Ta3CoNi2C (Fd-3m)

The starting structure is that of Ta3Co3C (Fd-3m), with the Co on one of its sites replaced by Ni.

Method
VASP relaxed the atoms and the lattice in PBE, with PBE PAW potentials (C, Co, Ni_pv, Ta_pv), a 520 eV cutoff, Gaussian smearing of 0.1 eV and 4×4×4 k-points along the computed cell's own vectors. The spins are collinear and spin–orbit coupling is left out, so no moment has an orbital part. An atom's moment is the part within a sphere round it, so the atoms' moments needn't add up to the cell's. In a test, a search of spin orders like the one below ended with antiparallel spins for three in four known antiferromagnets, and with parallel ones for seven in eight ferromagnets.

Computing times, on virtual CPUs of a shared Intel Xeon server
Method | k-points | Work | Runs | Total CPU time
PBE (VASP) | 4×4×4 | 1 cell of 28 atoms, relaxed | 4 | 19 h
A total includes any relaxation, mostly from another method's geometry, and further runs for band edges, spin states, other properties or references, whose cells and meshes can differ.

The PBE formation energy is against the pure elements, each relaxed by the same method, and has no fitted corrections. In a test on known compounds, such values lay typically 0.05 eV per atom from measured enthalpies, and over 0.18 in one case of ten. It doesn't show whether the crystal is stable against other compounds.

Results
Net spin moment of the 28-atom cell: PBE gives 0.00 μB
Formation energy: PBE gives −0.356 eV/atom
Volume: PBE gives 12.97 Å³ per atom

In PBE the state given has no atom with a moment of 0.1 μB or more, and no gap or one of under 0.1 eV. Its spins started with sizes of 2.5 μB on Co and 1.5 μB on Ni. The crystal was first relaxed from a start with parallel spins, and two other patterns of signs were then tried at that geometry. The first state is the one given. The nearest other had no atom with a moment of 0.1 μB or more, with a net moment of 0.23 μB for this cell, and lay within 1 meV per atom of Co or Ni of it, above or below. So small a difference leaves the true order open. The relaxation kept the symmetry of the atoms and their starting spins. Any distortions of under 0.02 Å were then averaged out.

Structure
The crystal is cubic (Fd-3m). Its 28-atom cell in JSON:
{"lattice_angstrom": [[0.0, 5.6627, 5.6627], [5.6627, 0.0, 5.6627], [5.6627, 5.6627, 0.0]], "species": ["C", "C", "C", "C", "Co", "Co", "Co", "Co", "Ni", "Ni", "Ni", "Ni", "Ni", "Ni", "Ni", "Ni", "Ta", "Ta", "Ta", "Ta", "Ta", "Ta", "Ta", "Ta", "Ta", "Ta", "Ta", "Ta"], "fractional": [[0.625, 0.625, 0.625], [0.625, 0.625, 0.125], [0.125, 0.625, 0.625], [0.625, 0.125, 0.625], [0.125, 0.125, 0.125], [0.625, 0.125, 0.125], [0.125, 0.125, 0.625], [0.125, 0.625, 0.125], [0.3325, 0.3325, 0.0026], [0.0026, 0.3325, 0.3325], [0.9175, 0.2474, 0.9175], [0.2474, 0.9175, 0.9175], [0.9175, 0.9175, 0.9175], [0.9175, 0.9175, 0.2474], [0.3325, 0.0026, 0.3325], [0.3325, 0.3325, 0.3325], [0.6978, 0.3022, 0.6978], [0.3022, 0.6978, 0.3022], [0.5522, 0.9478, 0.5522], [0.5522, 0.9478, 0.9478], [0.9478, 0.5522, 0.5522], [0.9478, 0.5522, 0.9478], [0.3022, 0.3022, 0.6978], [0.5522, 0.5522, 0.9478], [0.6978, 0.6978, 0.3022], [0.6978, 0.3022, 0.3022], [0.9478, 0.9478, 0.5522], [0.3022, 0.6978, 0.6978]]}

Spin moments in μB, in the same order of atoms:
PBE: 0.00 0.00 0.00 0.00 0.00 0.00 0.00 0.00 0.00 0.00 0.00 0.00 0.00 0.00 0.00 0.00 0.00 0.00 0.00 0.00 0.00 0.00 0.00 0.00 0.00 0.00 0.00 0.00